Relaxed structures: TaP

Biaxial strain was applied to TaP in the (0001) plane. Positive strain is tensile. The atoms and the rest of the lattice relaxed, so that the only stress is the imposed one.

TaP (P-6m2), relaxed in PBE (VASP):
{"group": "P-6m2", "cell": {"a": 3.321, "c": 3.335}, "sites": [["P", "1b", 0, 0, 0.5], ["Ta", "1e", "2/3", "1/3", 0]]}

TaP (P-6m2), -1.2% biaxial strain in the (0001) plane, relaxed in PBE (VASP):
{"group": "P-6m2", "cell": {"a": 3.281, "c": 3.365}, "sites": [["P", "1b", 0, 0, 0.5], ["Ta", "1e", "2/3", "1/3", 0]]}

TaP (P-6m2), -1.2% biaxial strain in the (0001) plane, relaxed in r2SCAN (VASP):
{"group": "P-6m2", "cell": {"a": 3.279, "c": 3.343}, "sites": [["P", "1b", 0, 0, 0.5], ["Ta", "1e", "2/3", "1/3", 0]]}

TaP (P-6m2), -1.2% biaxial strain in the (0001) plane, relaxed in LDA (SIESTA):
{"group": "P-6m2", "cell": {"a": 3.223, "c": 3.322}, "sites": [["P", "1b", 0, 0, 0.5], ["Ta", "1e", "2/3", "1/3", 0]]}

TaP (P-6m2), +1.2% biaxial strain in the (0001) plane, relaxed in PBE (VASP):
{"group": "P-6m2", "cell": {"a": 3.361, "c": 3.307}, "sites": [["P", "1b", 0, 0, 0.5], ["Ta", "1e", "2/3", "1/3", 0]]}

TaP (P-6m2), +1.2% biaxial strain in the (0001) plane, relaxed in r2SCAN (VASP):
{"group": "P-6m2", "cell": {"a": 3.358, "c": 3.288}, "sites": [["P", "1b", 0, 0, 0.5], ["Ta", "1e", "2/3", "1/3", 0]]}

TaP (P-6m2), +1.2% biaxial strain in the (0001) plane, relaxed in LDA (SIESTA):
{"group": "P-6m2", "cell": {"a": 3.302, "c": 3.264}, "sites": [["P", "1b", 0, 0, 0.5], ["Ta", "1e", "2/3", "1/3", 0]]}

TaP (P-6m2), +2.4% biaxial strain in the (0001) plane, relaxed in PBE (VASP):
{"group": "P-6m2", "cell": {"a": 3.401, "c": 3.281}, "sites": [["P", "1b", 0, 0, 0.5], ["Ta", "1e", "2/3", "1/3", 0]]}

TaP (P-6m2), +2.4% biaxial strain in the (0001) plane, relaxed in PBEsol (GPAW):
{"group": "P-6m2", "cell": {"a": 3.366, "c": 3.262}, "sites": [["P", "1b", 0, 0, 0.5], ["Ta", "1e", "2/3", "1/3", 0]]}

TaP (P-6m2), +2.4% biaxial strain in the (0001) plane, relaxed in r2SCAN (VASP):
{"group": "P-6m2", "cell": {"a": 3.398, "c": 3.263}, "sites": [["P", "1b", 0, 0, 0.5], ["Ta", "1e", "2/3", "1/3", 0]]}

TaP (P-6m2), +2.4% biaxial strain in the (0001) plane, relaxed in LDA (SIESTA):
{"group": "P-6m2", "cell": {"a": 3.341, "c": 3.237}, "sites": [["P", "1b", 0, 0, 0.5], ["Ta", "1e", "2/3", "1/3", 0]]}

TaP (P-6m2), +2.4% biaxial strain in the (0001) plane, other dimensions held, relaxed in PBE (VASP):
{"group": "P-6m2", "cell": {"a": 3.401, "c": 3.335}, "sites": [["P", "1b", 0, 0, 0.5], ["Ta", "1e", "2/3", "1/3", 0]]}

TaP (P-6m2), +2.4% biaxial strain in the (0001) plane, other dimensions held, relaxed in r2SCAN (VASP):
{"group": "P-6m2", "cell": {"a": 3.398, "c": 3.315}, "sites": [["P", "1b", 0, 0, 0.5], ["Ta", "1e", "2/3", "1/3", 0]]}

TaP (P-6m2), +2.4% biaxial strain in the (0001) plane, other dimensions held, relaxed in LDA (SIESTA):
{"group": "P-6m2", "cell": {"a": 3.341, "c": 3.293}, "sites": [["P", "1b", 0, 0, 0.5], ["Ta", "1e", "2/3", "1/3", 0]]}
